Relaxed structures: AgAlO2

Shear strain was applied to AgAlO2 between [001] and [010]. The strain is the decrease of the right angle between them, in hundredths of a radian. Only the atoms relaxed in the strained cells.

AgAlO2 (Pna21), relaxed in LDA (SIESTA):
{"group": "Pna2_1", "cell": {"a": 5.241, "b": 6.817, "c": 5.397}, "sites": [["Ag", "4a", 0.0614, 0.1487, 0.0118], ["Al", "4a", 0.0764, 0.6242, 0.0009], ["O", "4a", 0.0344, 0.5671, 0.3142], ["O", "4a", 0.0992, 0.1619, 0.4379]]}

AgAlO2 (Pna21), +1.2% shear strain between [001] and [010], relaxed in r2SCAN (our DFT code):
{"group": "Pc", "cell": {"a": 5.417, "b": 5.395, "c": 8.776, "beta": 127.43}, "sites": [["Ag", "2a", 0.1401, 0.1963, 0.6339], ["Ag", "2a", 0.3654, 0.3028, 0.3639], ["Al", "2a", 0.6273, 0.1858, 0.1246], ["Al", "2a", 0.8799, 0.3144, 0.8755], ["O", "2a", 0.2507, 0.281, 0.9324], ["O", "2a", 0.6144, 0.1287, 0.6739], ["O", "2a", 0.7648, 0.3721, 0.3269], ["O", "2a", 0.887, 0.2183, 0.0689]]}

AgAlO2 (Pna21), +1.2% shear strain between [001] and [010], relaxed in PBEsol (our DFT code):
{"group": "Pc", "cell": {"a": 5.447, "b": 5.35, "c": 8.737, "beta": 127.88}, "sites": [["Ag", "2a", 0.155, 0.192, 0.6429], ["Ag", "2a", 0.3618, 0.307, 0.3545], ["Al", "2a", 0.625, 0.179, 0.1243], ["Al", "2a", 0.8785, 0.3213, 0.8759], ["O", "2a", 0.2483, 0.2838, 0.9323], ["O", "2a", 0.6061, 0.1412, 0.6668], ["O", "2a", 0.7704, 0.3596, 0.3342], ["O", "2a", 0.8845, 0.2155, 0.069]]}

AgAlO2 (Pna21), +2.4% shear strain between [001] and [010], relaxed in r2SCAN (our DFT code):
{"group": "Pc", "cell": {"a": 5.417, "b": 5.395, "c": 8.724, "beta": 127.0}, "sites": [["Ag", "2a", 0.141, 0.196, 0.6325], ["Ag", "2a", 0.3623, 0.3021, 0.3631], ["Al", "2a", 0.6265, 0.1859, 0.1246], ["Al", "2a", 0.8808, 0.3144, 0.8755], ["O", "2a", 0.2515, 0.2806, 0.933], ["O", "2a", 0.616, 0.1289, 0.6743], ["O", "2a", 0.7638, 0.3726, 0.3273], ["O", "2a", 0.8877, 0.2178, 0.0696]]}

AgAlO2 (Pna21), +2.4% shear strain between [001] and [010], relaxed in PBEsol (our DFT code):
{"group": "Pc", "cell": {"a": 5.448, "b": 5.35, "c": 8.685, "beta": 127.46}, "sites": [["Ag", "2a", 0.1557, 0.1918, 0.6413], ["Ag", "2a", 0.3584, 0.3061, 0.3537], ["Al", "2a", 0.6242, 0.1792, 0.1244], ["Al", "2a", 0.8797, 0.3213, 0.8761], ["O", "2a", 0.2491, 0.2834, 0.9329], ["O", "2a", 0.6082, 0.1415, 0.6673], ["O", "2a", 0.7691, 0.3601, 0.3346], ["O", "2a", 0.8852, 0.2152, 0.0697]]}

AgAlO2 (Pna21), +3.6% shear strain between [001] and [010], relaxed in r2SCAN (our DFT code):
{"group": "Pc", "cell": {"a": 5.418, "b": 5.395, "c": 8.673, "beta": 126.57}, "sites": [["Ag", "2a", 0.1418, 0.1958, 0.631], ["Ag", "2a", 0.3592, 0.3014, 0.3624], ["Al", "2a", 0.6258, 0.1862, 0.1247], ["Al", "2a", 0.8818, 0.3144, 0.8756], ["O", "2a", 0.2522, 0.2802, 0.9335], ["O", "2a", 0.6176, 0.1291, 0.6748], ["O", "2a", 0.7626, 0.3732, 0.3276], ["O", "2a", 0.8886, 0.2174, 0.0704]]}

AgAlO2 (Pna21), +3.6% shear strain between [001] and [010], relaxed in PBEsol (our DFT code):
{"group": "Pc", "cell": {"a": 5.448, "b": 5.35, "c": 8.634, "beta": 127.03}, "sites": [["Ag", "2a", 0.1561, 0.1918, 0.6394], ["Ag", "2a", 0.3553, 0.3051, 0.353], ["Al", "2a", 0.6235, 0.1795, 0.1246], ["Al", "2a", 0.8809, 0.3213, 0.8762], ["O", "2a", 0.25, 0.283, 0.9333], ["O", "2a", 0.6101, 0.1416, 0.6679], ["O", "2a", 0.7676, 0.3609, 0.335], ["O", "2a", 0.8861, 0.2149, 0.0706]]}

AgAlO2 (Pna21), +3.6% shear strain between [001] and [010], relaxed in LDA (SIESTA):
{"group": "Pc", "cell": {"a": 5.397, "b": 5.24, "c": 8.542, "beta": 127.09}, "sites": [["Ag", "2a", 0.1617, 0.1885, 0.6439], ["Ag", "2a", 0.354, 0.3091, 0.3484], ["Al", "2a", 0.6227, 0.1743, 0.1245], ["Al", "2a", 0.8802, 0.3263, 0.8761], ["O", "2a", 0.2496, 0.2833, 0.9347], ["O", "2a", 0.6059, 0.1515, 0.6636], ["O", "2a", 0.772, 0.351, 0.3392], ["O", "2a", 0.8835, 0.2143, 0.0694]]}
